Crystal record: Ag2ZnF4 (I-4)

This crystal was built from Ag2ZnCl4 (I-4) by replacing Cl by F.

Method
The DFT code relaxed the cell in r2SCAN, with the DFT code's soft PAW datasets, plane waves to 500 eV, Gaussian smearing of 0.02 eV. A copy was also relaxed with the hybrid HSE06 and PBEsol.

Computing times, on virtual CPUs of a shared AMD EPYC server
Method | k-points | One run
r2SCAN | 8×8×8 | 77 s on 1 CPU
PBEsol | 8×8×8 | 49 s on 1 CPU
r2SCAN+SOC | 8×8×8 | 64 s on 2 CPUs
HSE06 | 3×3×3 | 39 s on 1 CPU
HISS+SOC | 3×3×3 | 3.8 min on 2 CPUs
One run is the wall time to compute the 7-atom cell from scratch, at fixed geometry with those k-points, plus any analysis of its bands, orbitals and charges, which differs between methods. Semilocal runs correct the energies, forces and stresses of HSE06 and HISS+SOC for a coarse k-mesh, and a single run's time leaves them out.

A machine-learned potential finds that this structure, once disturbed, distorts and gains at least 42 meV per atom. The HSE06 k-mesh is coarse, which can put its gap about 0.05 eV off.

Structure
The crystal is tetragonal (I-4). Its primitive cell in extended XYZ format, in Å:
7
Lattice="-2.5437 2.5437 5.5162 2.5437 -2.5437 5.5162 2.5437 2.5437 -5.5162" pbc="T T T"
F 3.485 1.298 1.08
F 1.298 1.602 -1.08
F -0.941 1.246 6.597
F 1.246 0.941 4.436
Zn 0 0 5.516
Ag 0 0 0
Ag 2.544 0 2.758

Zn has 4 F at 1.90 Å; Ag has 4 F at 2.32 to 2.33 Å.

Stability
At 0 K, r2SCAN finds it unstable, with imaginary vibration at the zone centre (down to 26i cm⁻¹), though HSE06 finds no imaginary vibration at the zone centre.

Properties
Band gap (eV): r2SCAN gives 1.69, HSE06 gives 3.31, PBEsol gives 1.18
Formation energy (eV/atom): r2SCAN gives −1.601, HSE06 gives −1.613, PBEsol gives −1.335
Volume per atom (Å³): r2SCAN gives 20.39, HSE06 gives 21.48, PBEsol gives 20.34
Bulk modulus (GPa): HSE06 gives 24
Harmonic-mean electron mass (m_e): r2SCAN gives 0.580, HSE06 gives 0.604, PBEsol gives 0.554
Harmonic-mean hole mass (m_e): HSE06 gives 5.48

In r2SCAN the gap is indirect; the valence edge is mainly Ag d and F p; the conduction edge is mainly Ag s.